Relaxed structures: MnCo6Pt

Biaxial strain was applied to MnCo6Pt in the (100) plane. Positive strain is tensile. The atoms and the rest of the lattice relaxed, so that the only stress is the imposed one.

MnCo6Pt (P4/mmm), -0.75% biaxial strain in the (100) plane, spin-polarized, relaxed in PBEsol (GPAW):
{"group": "Pmmm", "cell": {"a": 3.51, "b": 3.554, "c": 7.005}, "sites": [["Co", "1f", 0.5, 0.5, 0], ["Co", "1h", 0.5, 0.5, 0.5], ["Co", "2r", 0, 0.5, 0.2389], ["Co", "2s", 0.5, 0, 0.2381], ["Mn", "1a", 0, 0, 0], ["Pt", "1c", 0, 0, 0.5]]}

MnCo6Pt (P4/mmm), +0.75% biaxial strain in the (100) plane, spin-polarized, relaxed in PBEsol (GPAW):
{"group": "Pmmm", "cell": {"a": 3.514, "b": 3.563, "c": 7.111}, "sites": [["Co", "1f", 0.5, 0.5, 0], ["Co", "1h", 0.5, 0.5, 0.5], ["Co", "2r", 0, 0.5, 0.2407], ["Co", "2s", 0.5, 0, 0.2398], ["Mn", "1a", 0, 0, 0], ["Pt", "1c", 0, 0, 0.5]]}

MnCo6Pt (P4/mmm), +1.5% biaxial strain in the (100) plane, spin-polarized, relaxed in PBEsol (GPAW):
{"group": "Pmmm", "cell": {"a": 3.492, "b": 3.589, "c": 7.164}, "sites": [["Co", "1f", 0.5, 0.5, 0], ["Co", "1h", 0.5, 0.5, 0.5], ["Co", "2r", 0, 0.5, 0.2423], ["Co", "2s", 0.5, 0, 0.2404], ["Mn", "1a", 0, 0, 0], ["Pt", "1c", 0, 0, 0.5]]}

MnCo6Pt (P4/mmm), +1.5% biaxial strain in the (100) plane, other dimensions held, spin-polarized, relaxed in PBEsol (GPAW):
{"group": "Pmmm", "cell": {"a": 3.536, "b": 3.589, "c": 7.164}, "sites": [["Co", "1f", 0.5, 0.5, 0], ["Co", "1h", 0.5, 0.5, 0.5], ["Co", "2r", 0, 0.5, 0.2436], ["Co", "2s", 0.5, 0, 0.2425], ["Mn", "1a", 0, 0, 0], ["Pt", "1c", 0, 0, 0.5]]}
